Relaxed structures: Au4Sn3Sb

In Au4Sn3Sb, every Sn atom was replaced by Si, Ga, In or Bi. Each began in the structure of Au4Sn3Sb, and the atoms and the lattice relaxed within its symmetry.

Au4Sn3Sb (I4/mmm), unstable to distortion according to a learned potential, relaxed in PBEsol (VASP):
{"group": "I4/mmm", "cell": {"a": 5.647, "c": 11.297}, "sites": [["Au", "4c", 0, 0.5, 0], ["Au", "4e", 0, 0, 0.248], ["Sb", "2b", 0, 0, 0.5], ["Sn", "2a", 0, 0, 0], ["Sn", "4d", 0, 0.5, 0.25]]}

Au4Si3Sb (I4/mmm), unstable to distortion according to a learned potential, relaxed in PBEsol (VASP):
{"group": "I4/mmm", "cell": {"a": 5.333, "c": 10.544}, "sites": [["Au", "4c", 0, 0.5, 0], ["Au", "4e", 0, 0, 0.2328], ["Sb", "2b", 0, 0, 0.5], ["Si", "2a", 0, 0, 0], ["Si", "4d", 0, 0.5, 0.25]]}

Au4Ga3Sb (I4/mmm), unstable to distortion according to a learned potential, relaxed in PBEsol (VASP):
{"group": "I4/mmm", "cell": {"a": 5.422, "c": 10.779}, "sites": [["Au", "4c", 0, 0.5, 0], ["Au", "4e", 0, 0, 0.2369], ["Ga", "2a", 0, 0, 0], ["Ga", "4d", 0, 0.5, 0.25], ["Sb", "2b", 0, 0, 0.5]]}

Au4In3Sb (I4/mmm), relaxed in PBEsol (VASP):
{"group": "I4/mmm", "cell": {"a": 5.63, "c": 11.287}, "sites": [["Au", "4c", 0, 0.5, 0], ["Au", "4e", 0, 0, 0.2476], ["In", "2a", 0, 0, 0], ["In", "4d", 0, 0.5, 0.25], ["Sb", "2b", 0, 0, 0.5]]}

Au4Bi3Sb (I4/mmm), relaxed in PBEsol (VASP):
{"group": "I4/mmm", "cell": {"a": 5.795, "c": 11.563}, "sites": [["Au", "4c", 0, 0.5, 0], ["Au", "4e", 0, 0, 0.2559], ["Bi", "2a", 0, 0, 0], ["Bi", "4d", 0, 0.5, 0.25], ["Sb", "2b", 0, 0, 0.5]]}

Au4Ga3Sb (I4/mmm), held on the lattice of Au4Sn3Sb, relaxed in r2SCAN (VASP):
{"group": "I4/mmm", "cell": {"a": 5.695, "c": 11.387}, "sites": [["Au", "4c", 0, 0.5, 0], ["Au", "4e", 0, 0, 0.236], ["Ga", "2a", 0, 0, 0], ["Ga", "4d", 0, 0.5, 0.25], ["Sb", "2b", 0, 0, 0.5]]}

Au4Ga3Sb (I4/mmm), held on the lattice of Au4Sn3Sb, relaxed in PBEsol (VASP):
{"group": "I4/mmm", "cell": {"a": 5.647, "c": 11.297}, "sites": [["Au", "4c", 0, 0.5, 0], ["Au", "4e", 0, 0, 0.237], ["Ga", "2a", 0, 0, 0], ["Ga", "4d", 0, 0.5, 0.25], ["Sb", "2b", 0, 0, 0.5]]}
